Cubic Pt3Tl7 from first principles

This crystal was built from Pt3In7 (Im-3m) by replacing In by Tl.

Method
r2SCAN: meta-GGA DFT (VASP), gave the structure
PBEsol: plane-wave DFT (Quantum ESPRESSO), relaxed for itself
MACE-MPA-0: machine-learned potential, relaxed for itself

Computing times, on virtual CPUs of a shared Intel Xeon server
Method | k-points | One run
r2SCAN (VASP) | 5×5×5 | not given
PBEsol (Quantum ESPRESSO) | 5×5×5 | 3.1 min on 16 CPUs
OFR2 (VASP) | 5×5×5 | not given
MACE-MPA-0 | n/a | under 1 s on 1 CPU
One run is the wall time to compute the 20-atom cell from scratch, at fixed geometry with those k-points, plus any analysis of its bands, orbitals and charges, which differs between methods.

In a related crystal, the density of states within 0.4 eV of E_F still moved on a denser k-mesh. The density of states is a broadened average over interpolated bands, and can be 20% or more from the value at the Fermi level itself.

Structure
The crystal is cubic (Im-3m). Its primitive cell in extended XYZ format, in Å:
20
Lattice="-4.928 4.928 4.928 4.928 -4.928 4.928 4.928 4.928 -4.928" pbc="T T T"
Tl 2.464 0 4.928
Tl 2.464 4.928 0
Tl 0 2.464 4.928
Tl 4.928 2.464 0
Tl 4.928 0 2.464
Tl 0 4.928 2.464
Tl 1.604 1.604 1.604
Tl 3.324 3.324 3.324
Tl -1.604 1.604 1.604
Tl -3.324 3.324 3.324
Tl 3.324 3.324 -3.324
Tl 1.604 1.604 -1.604
Tl 1.604 -1.604 1.604
Tl 3.324 -3.324 3.324
Pt 3.427 0 0
Pt 6.429 0 0
Pt 0 3.427 0
Pt 0 6.429 0
Pt 0 0 3.427
Pt 0 0 6.429

Properties
Formation energy (eV/atom): r2SCAN gives −0.116, PBEsol gives −0.071, MACE-MPA-0 gives −0.061
Volume per atom (Å³): r2SCAN gives 23.93, PBEsol gives 23.08, MACE-MPA-0 gives 24.88
Bulk modulus (GPa): MACE-MPA-0 gives 50
Density of states within 0.4 eV of E_F (states/eV per atom): r2SCAN gives 0.33, PBEsol gives 0.33

It has no band gap in r2SCAN, and the states at the Fermi level are mainly Pt d and Tl p.

Stability
At 0 K, MACE-MPA-0 finds a vibration that is very soft or unstable.